Relaxed structures: Si2GeSn

Biaxial strain was applied to Si2GeSn in the (0001) plane. Positive strain is tensile. The atoms and the rest of the lattice relaxed, so that the only stress is the imposed one.

Si2GeSn (R3m), relaxed in r2SCAN (VASP):
{"group": "R3m", "cell": {"a": 4.073, "c": 20.139}, "sites": [["Ge", "3a", 0, 0, 0.243], ["Si", "3a", 0, 0, 0.1243], ["Si", "3a", 0, 0, 0.756], ["Sn", "3a", 0, 0, 0.6268]]}

Si2GeSn (R3m), relaxed in r2SCAN-L (VASP):
{"group": "R3m", "cell": {"a": 4.072, "c": 20.163}, "sites": [["Ge", "3a", 0, 0, 0.2428], ["Si", "3a", 0, 0, 0.1241], ["Si", "3a", 0, 0, 0.756], ["Sn", "3a", 0, 0, 0.627]]}

Si2GeSn (R3m), +0.8% biaxial strain in the (0001) plane, relaxed in r2SCAN (VASP):
{"group": "R3m", "cell": {"a": 4.106, "c": 20.073}, "sites": [["Ge", "3a", 0, 0, 0.2434], ["Si", "3a", 0, 0, 0.1242], ["Si", "3a", 0, 0, 0.7561], ["Sn", "3a", 0, 0, 0.6264]]}

Si2GeSn (R3m), +0.8% biaxial strain in the (0001) plane, relaxed in PBEsol (Quantum ESPRESSO):
{"group": "R3m", "cell": {"a": 4.094, "c": 20.021}, "sites": [["Ge", "3a", 0, 0, 0.2432], ["Si", "3a", 0, 0, 0.1238], ["Si", "3a", 0, 0, 0.7563], ["Sn", "3a", 0, 0, 0.6267]]}

Si2GeSn (R3m), +0.8% biaxial strain in the (0001) plane, relaxed in r2SCAN-L (VASP):
{"group": "R3m", "cell": {"a": 4.104, "c": 20.099}, "sites": [["Ge", "3a", 0, 0, 0.2432], ["Si", "3a", 0, 0, 0.124], ["Si", "3a", 0, 0, 0.7562], ["Sn", "3a", 0, 0, 0.6266]]}

Si2GeSn (R3m), +1.6% biaxial strain in the (0001) plane, relaxed in r2SCAN (VASP):
{"group": "R3m", "cell": {"a": 4.139, "c": 20.013}, "sites": [["Ge", "3a", 0, 0, 0.2437], ["Si", "3a", 0, 0, 0.1241], ["Si", "3a", 0, 0, 0.7562], ["Sn", "3a", 0, 0, 0.626]]}

Si2GeSn (R3m), +1.6% biaxial strain in the (0001) plane, relaxed in PBEsol (Quantum ESPRESSO):
{"group": "R3m", "cell": {"a": 4.126, "c": 19.951}, "sites": [["Ge", "3a", 0, 0, 0.2435], ["Si", "3a", 0, 0, 0.1237], ["Si", "3a", 0, 0, 0.7565], ["Sn", "3a", 0, 0, 0.6263]]}

Si2GeSn (R3m), +1.6% biaxial strain in the (0001) plane, relaxed in r2SCAN-L (VASP):
{"group": "R3m", "cell": {"a": 4.137, "c": 20.034}, "sites": [["Ge", "3a", 0, 0, 0.7565], ["Si", "3a", 0, 0, 0.2437], ["Si", "3a", 0, 0, 0.8761], ["Sn", "3a", 0, 0, 0.3738]]}

Si2GeSn (R3m), +2.4% biaxial strain in the (0001) plane, relaxed in r2SCAN (VASP):
{"group": "R3m", "cell": {"a": 4.172, "c": 19.956}, "sites": [["Ge", "3a", 0, 0, 0.244], ["Si", "3a", 0, 0, 0.124], ["Si", "3a", 0, 0, 0.7563], ["Sn", "3a", 0, 0, 0.6257]]}

Si2GeSn (R3m), +2.4% biaxial strain in the (0001) plane, relaxed in PBEsol (Quantum ESPRESSO):
{"group": "R3m", "cell": {"a": 4.159, "c": 19.884}, "sites": [["Ge", "3a", 0, 0, 0.2439], ["Si", "3a", 0, 0, 0.1235], ["Si", "3a", 0, 0, 0.7566], ["Sn", "3a", 0, 0, 0.626]]}

Si2GeSn (R3m), +2.4% biaxial strain in the (0001) plane, relaxed in r2SCAN-L (VASP):
{"group": "R3m", "cell": {"a": 4.169, "c": 19.97}, "sites": [["Ge", "3a", 0, 0, 0.2439], ["Si", "3a", 0, 0, 0.1238], ["Si", "3a", 0, 0, 0.7564], ["Sn", "3a", 0, 0, 0.6259]]}

Si2GeSn (R3m), +2.4% biaxial strain in the (0001) plane, other dimensions held, relaxed in r2SCAN (VASP):
{"group": "R3m", "cell": {"a": 4.172, "c": 20.142}, "sites": [["Ge", "3a", 0, 0, 0.2438], ["Si", "3a", 0, 0, 0.1242], ["Si", "3a", 0, 0, 0.7561], ["Sn", "3a", 0, 0, 0.6259]]}

Si2GeSn (R3m), +2.4% biaxial strain in the (0001) plane, other dimensions held, relaxed in PBEsol (Quantum ESPRESSO):
{"group": "R3m", "cell": {"a": 4.159, "c": 20.096}, "sites": [["Ge", "3a", 0, 0, 0.2436], ["Si", "3a", 0, 0, 0.1238], ["Si", "3a", 0, 0, 0.7564], ["Sn", "3a", 0, 0, 0.6262]]}

Si2GeSn (R3m), +2.4% biaxial strain in the (0001) plane, other dimensions held, relaxed in r2SCAN-L (VASP):
{"group": "R3m", "cell": {"a": 4.169, "c": 20.163}, "sites": [["Ge", "3a", 0, 0, 0.2436], ["Si", "3a", 0, 0, 0.124], ["Si", "3a", 0, 0, 0.7562], ["Sn", "3a", 0, 0, 0.6261]]}
